Relaxed structures: Fe6Co

Films of Fe6Co with (110) faces were cut to different thicknesses. Each has the bulk's composition, and bare surfaces. The in-plane lattice was held at the bulk's, and all atoms relaxed.

The (110) surface of Fe6Co (I4/mmm), 4.0 Å film, spin-polarized, relaxed in r2SCAN:
14
Lattice="10.2311 0.0088 0 -0.7944 3.9441 0 0 0 14.9763" pbc="T T F"
Fe 1.361 0.274 6.538
Fe 4.185 0.843 6.535
Fe 7.037 1.417 6.476
Co -0.397 1.972 6.544
Fe 2.4 2.535 6.476
Fe 5.252 3.11 6.535
Fe 8.075 3.679 6.538
Co 0 0 8.432
Fe 5.649 1.138 8.441
Fe 8.473 1.707 8.438
Fe 0.964 2.246 8.438
Fe 3.788 2.815 8.441
Fe 2.797 0.563 8.5
Fe 6.639 3.389 8.5

The (110) surface of Fe6Co (I4/mmm), 4.0 Å film, spin-polarized, relaxed in PBEsol:
14
Lattice="10.009 0.0001 0 -0.7805 3.8746 0 0 0 14.9763" pbc="T T F"
Fe 1.351 0.272 6.502
Fe 4.107 0.827 6.53
Fe 6.881 1.386 6.538
Fe 2.348 2.489 6.538
Fe 5.121 3.047 6.53
Fe 7.878 3.603 6.502
Co -0.39 1.937 6.597
Co 0 0 8.38
Fe 2.738 0.551 8.438
Fe 5.511 1.11 8.447
Fe 3.717 2.765 8.447
Fe 6.491 3.323 8.438
Fe 8.268 1.665 8.474
Fe 0.96 2.209 8.474

The (110) surface of Fe6Co (I4/mmm), 5.9 Å film, spin-polarized, relaxed in r2SCAN:
21
Lattice="10.2311 0.0088 0 -0.7944 3.9441 0 0 0 16.9526" pbc="T T F"
Fe 7.027 1.415 6.435
Fe 2.41 2.537 6.435
Fe 1.356 0.273 6.488
Fe 4.195 0.845 6.482
Co -0.397 1.972 6.548
Fe 5.242 3.108 6.482
Fe 8.081 3.68 6.488
Co 0 0 8.476
Fe 2.809 0.566 8.476
Fe 5.632 1.134 8.476
Fe 8.447 1.702 8.476
Fe 0.989 2.251 8.476
Fe 3.804 2.818 8.476
Fe 6.628 3.387 8.476
Co -0.397 1.972 10.404
Fe 1.356 0.273 10.465
Fe 4.195 0.845 10.471
Fe 7.027 1.415 10.518
Fe 2.41 2.537 10.518
Fe 5.242 3.108 10.471
Fe 8.081 3.68 10.465

The (110) surface of Fe6Co (I4/mmm), 5.9 Å film, spin-polarized, relaxed in PBEsol:
21
Lattice="10.009 0.0001 0 -0.7805 3.8746 0 0 0 16.9526" pbc="T T F"
Fe 1.339 0.27 6.496
Fe 4.115 0.829 6.502
Fe 6.866 1.383 6.479
Fe 2.362 2.492 6.479
Fe 5.114 3.046 6.502
Fe 7.89 3.605 6.496
Co -0.39 1.937 6.589
Co 0 0 8.476
Fe 2.744 0.553 8.476
Fe 5.506 1.109 8.476
Fe 8.235 1.659 8.476
Fe 0.993 2.216 8.476
Fe 3.723 2.766 8.476
Fe 6.484 3.322 8.476
Co -0.39 1.937 10.364
Fe 1.339 0.27 10.457
Fe 4.115 0.829 10.451
Fe 6.866 1.383 10.474
Fe 2.362 2.492 10.474
Fe 5.114 3.046 10.451
Fe 7.89 3.605 10.457

The (110) surface of Fe6Co (I4/mmm), 7.9 Å film, spin-polarized, relaxed in r2SCAN:
28
Lattice="10.2311 0.0088 0 -0.7944 3.9441 0 0 0 18.9289" pbc="T T F"
Fe 7.039 1.418 6.443
Fe 2.398 2.535 6.443
Fe 1.348 0.271 6.478
Fe 4.191 0.844 6.481
Co -0.397 1.972 6.539
Fe 5.245 3.109 6.481
Fe 8.089 3.681 6.478
Fe 2.808 0.566 8.449
Fe 6.628 3.387 8.449
Co 0 0 8.467
Fe 5.627 1.134 8.455
Fe 8.453 1.703 8.455
Fe 0.984 2.25 8.455
Fe 3.809 2.819 8.455
Fe 1.381 0.278 10.474
Fe 4.206 0.847 10.474
Fe 7.026 1.415 10.48
Co -0.397 1.972 10.462
Fe 2.411 2.538 10.48
Fe 5.23 3.106 10.474
Fe 8.056 3.675 10.474
Co 0 0 12.39
Fe 5.642 1.137 12.448
Fe 3.794 2.816 12.448
Fe 2.795 0.563 12.486
Fe 8.486 1.709 12.451
Fe 0.95 2.243 12.451
Fe 6.642 3.39 12.486

The (110) surface of Fe6Co (I4/mmm), 7.9 Å film, spin-polarized, relaxed in PBEsol:
28
Lattice="10.009 0.0001 0 -0.7805 3.8746 0 0 0 18.9289" pbc="T T F"
Fe 1.343 0.27 6.505
Fe 4.116 0.829 6.507
Fe 6.869 1.384 6.494
Fe 2.359 2.491 6.494
Fe 5.112 3.046 6.507
Fe 7.886 3.604 6.505
Co -0.39 1.937 6.591
Co 0 0 8.476
Fe 2.752 0.554 8.459
Fe 5.501 1.108 8.465
Fe 8.242 1.66 8.471
Fe 0.986 2.215 8.471
Fe 3.728 2.767 8.465
Fe 6.476 3.32 8.459
Fe 1.376 0.277 10.458
Fe 4.118 0.829 10.464
Fe 6.867 1.383 10.47
Co -0.39 1.937 10.452
Fe 2.362 2.492 10.47
Fe 5.111 3.045 10.464
Fe 7.852 3.598 10.458
Co 0 0 12.337
Fe 2.75 0.554 12.434
Fe 5.503 1.108 12.422
Fe 8.276 1.667 12.424
Fe 0.952 2.208 12.424
Fe 3.726 2.766 12.422
Fe 6.479 3.321 12.434

The (110) surface of Fe6Co (I4/mmm), 9.9 Å film, spin-polarized, relaxed in r2SCAN:
35
Lattice="10.2311 0.0088 0 -0.7944 3.9441 0 0 0 20.9052" pbc="T T F"
Fe 4.193 0.845 6.445
Fe 7.035 1.417 6.426
Fe 2.402 2.536 6.426
Fe 5.244 3.108 6.445
Fe 1.348 0.271 6.46
Co -0.397 1.972 6.526
Fe 8.089 3.681 6.46
Fe 2.808 0.566 8.435
Fe 5.628 1.134 8.436
Fe 8.455 1.703 8.447
Fe 0.982 2.25 8.447
Fe 3.808 2.819 8.436
Fe 6.628 3.387 8.435
Co 0 0 8.456
Fe 1.38 0.278 10.453
Fe 4.212 0.848 10.453
Fe 7.017 1.413 10.453
Co -0.397 1.972 10.453
Fe 2.42 2.539 10.453
Fe 5.225 3.104 10.453
Fe 8.056 3.675 10.453
Co 0 0 12.449
Fe 2.808 0.566 12.47
Fe 5.628 1.134 12.47
Fe 8.455 1.703 12.458
Fe 0.982 2.25 12.458
Fe 3.808 2.819 12.47
Fe 6.628 3.387 12.47
Fe 1.348 0.271 14.445
Co -0.397 1.972 14.38
Fe 8.089 3.681 14.445
Fe 4.193 0.845 14.46
Fe 7.035 1.417 14.48
Fe 2.402 2.536 14.48
Fe 5.244 3.108 14.46

The (110) surface of Fe6Co (I4/mmm), 9.9 Å film, spin-polarized, relaxed in PBEsol:
35
Lattice="10.009 0.0001 0 -0.7805 3.8746 0 0 0 20.9052" pbc="T T F"
Fe 1.344 0.271 6.501
Fe 4.116 0.829 6.51
Fe 6.866 1.383 6.5
Fe 2.363 2.492 6.5
Fe 5.113 3.046 6.51
Fe 7.885 3.604 6.501
Co -0.39 1.937 6.594
Co 0 0 8.479
Fe 2.755 0.555 8.465
Fe 5.497 1.107 8.47
Fe 8.239 1.66 8.475
Fe 0.989 2.215 8.475
Fe 3.731 2.768 8.47
Fe 6.473 3.32 8.465
Fe 1.371 0.276 10.453
Fe 4.122 0.83 10.453
Fe 6.857 1.381 10.453
Co -0.39 1.937 10.453
Fe 2.371 2.494 10.453
Fe 5.107 3.045 10.453
Fe 7.857 3.599 10.453
Co 0 0 12.426
Fe 2.755 0.555 12.44
Fe 5.497 1.107 12.436
Fe 8.239 1.66 12.43
Fe 0.989 2.215 12.43
Fe 3.731 2.768 12.436
Fe 6.473 3.32 12.44
Co -0.39 1.937 14.311
Fe 1.344 0.271 14.405
Fe 4.116 0.829 14.395
Fe 6.866 1.383 14.405
Fe 2.363 2.492 14.405
Fe 5.113 3.046 14.395
Fe 7.885 3.604 14.405
